Relaxed structures: ScNbP

Films of ScNbP with (010) faces were cut to different thicknesses. Each has the bulk's composition, and bare surfaces. Indices refer to the conventional cell of the ordered crystal (Pnma). The in-plane lattice was held at the bulk's, and all atoms relaxed.

ScNbP (Pnma), relaxed in r2SCAN (VASP):
{"group": "Pnma", "cell": {"a": 6.92, "b": 3.581, "c": 8.281}, "sites": [["Nb", "4c", 0.133, 0.25, 0.4435], ["P", "4c", 0.2419, 0.75, 0.6422], ["Sc", "4c", 0.0389, 0.25, 0.8358]]}

The (010) surface of ScNbP (Pnma), 3.5 Å film, relaxed in r2SCAN (VASP):
12
Lattice="8.2813 0 0 0 6.9201 0 0 0 14.7708" pbc="T T F"
Sc 2.704 2.932 6.508
Nb 7.619 2.898 6.492
Sc 1.437 6.392 6.508
Nb 4.803 6.358 6.492
P 5.193 1.881 6.781
P 7.229 5.341 6.781
P 1.053 1.579 7.989
P 3.088 5.039 7.989
Sc 6.844 0.528 8.263
Nb 3.479 0.562 8.279
Nb 0.662 4.022 8.279
Sc 5.577 3.988 8.263

The (010) surface of ScNbP (Pnma), 3.5 Å film, relaxed in PBEsol (VASP):
12
Lattice="8.2108 0 0 0 6.8508 0 0 0 14.7708" pbc="T T F"
Nb 7.54 2.847 6.507
Sc 2.712 2.905 6.492
Sc 1.394 6.331 6.492
Nb 4.777 6.272 6.507
P 5.163 1.853 6.816
P 7.153 5.278 6.816
P 1.058 1.573 7.955
P 3.048 4.998 7.955
Sc 6.817 0.52 8.279
Nb 3.434 0.579 8.264
Sc 5.499 3.946 8.279
Nb 0.671 4.004 8.264

The (010) surface of ScNbP (Pnma), 5.3 Å film, relaxed in r2SCAN (VASP):
18
Lattice="8.2813 0 0 0 6.9201 0 0 0 16.5415" pbc="T T F"
P 5.285 1.709 6.458
Nb 7.64 2.697 6.529
P 7.137 5.169 6.458
Nb 4.782 6.157 6.529
Sc 2.763 3.06 6.601
Sc 1.378 6.52 6.601
Sc 6.842 0.241 8.271
Nb 3.636 0.899 8.271
P 1.011 1.711 8.271
Sc 5.58 3.701 8.271
Nb 0.505 4.359 8.271
P 3.13 5.171 8.271
Sc 2.763 3.06 9.941
Sc 1.378 6.52 9.941
Nb 7.64 2.697 10.013
Nb 4.782 6.157 10.013
P 5.285 1.709 10.084
P 7.137 5.169 10.084

The (010) surface of ScNbP (Pnma), 5.3 Å film, relaxed in PBEsol (VASP):
18
Lattice="8.2108 0 0 0 6.8508 0 0 0 16.5415" pbc="T T F"
P 5.249 1.674 6.491
P 7.068 5.099 6.491
Nb 7.589 2.635 6.57
Sc 2.758 3.062 6.606
Nb 4.728 6.061 6.57
Sc 1.347 6.488 6.606
Sc 6.81 0.233 8.271
Nb 3.589 0.916 8.271
P 1.035 1.715 8.271
Sc 5.506 3.658 8.271
Nb 0.517 4.342 8.271
P 3.071 5.14 8.271
Sc 2.758 3.062 9.935
Sc 1.347 6.488 9.935
Nb 7.589 2.635 9.971
Nb 4.728 6.061 9.971
P 5.249 1.674 10.05
P 7.068 5.099 10.05

The (010) surface of ScNbP (Pnma), 7.1 Å film, relaxed in r2SCAN (VASP):
24
Lattice="8.2813 0 0 0 6.9201 0 0 0 18.3123" pbc="T T F"
P 5.331 1.743 6.532
Nb 7.665 2.769 6.513
Sc 2.749 3.044 6.524
P 7.091 5.203 6.532
Nb 4.757 6.229 6.513
Sc 1.392 6.504 6.524
P 1.085 1.723 8.142
P 3.056 5.183 8.142
Sc 6.894 0.286 8.3
Nb 3.651 0.918 8.285
Sc 5.528 3.746 8.3
Nb 0.489 4.378 8.285
Nb 7.792 2.542 10.027
Sc 2.754 3.174 10.012
Nb 4.63 6.002 10.027
Sc 1.387 6.634 10.012
P 5.225 1.738 10.17
P 7.197 5.198 10.17
Sc 6.889 0.416 11.788
Nb 3.524 0.691 11.8
P 1.19 1.717 11.78
Sc 5.532 3.876 11.788
Nb 0.617 4.151 11.8
P 2.95 5.177 11.78

The (010) surface of ScNbP (Pnma), 7.1 Å film, relaxed in PBEsol (VASP):
24
Lattice="8.2108 0 0 0 6.8508 0 0 0 18.3123" pbc="T T F"
Nb 7.594 2.686 6.542
Nb 4.722 6.112 6.542
P 5.276 1.697 6.572
Sc 2.745 3.029 6.565
P 7.04 5.122 6.572
Sc 1.36 6.454 6.565
P 1.08 1.711 8.159
P 3.026 5.137 8.159
Sc 6.839 0.272 8.306
Nb 3.606 0.911 8.301
Sc 5.477 3.697 8.306
Nb 0.5 4.337 8.301
Nb 7.711 2.514 10.011
Sc 2.734 3.154 10.006
Nb 4.605 5.94 10.011
Sc 1.372 6.579 10.006
P 5.185 1.714 10.153
P 7.131 5.14 10.153
Sc 6.85 0.396 11.747
P 1.171 1.729 11.74
Sc 5.466 3.822 11.747
P 2.935 5.154 11.74
Nb 3.489 0.739 11.771
Nb 0.617 4.165 11.771
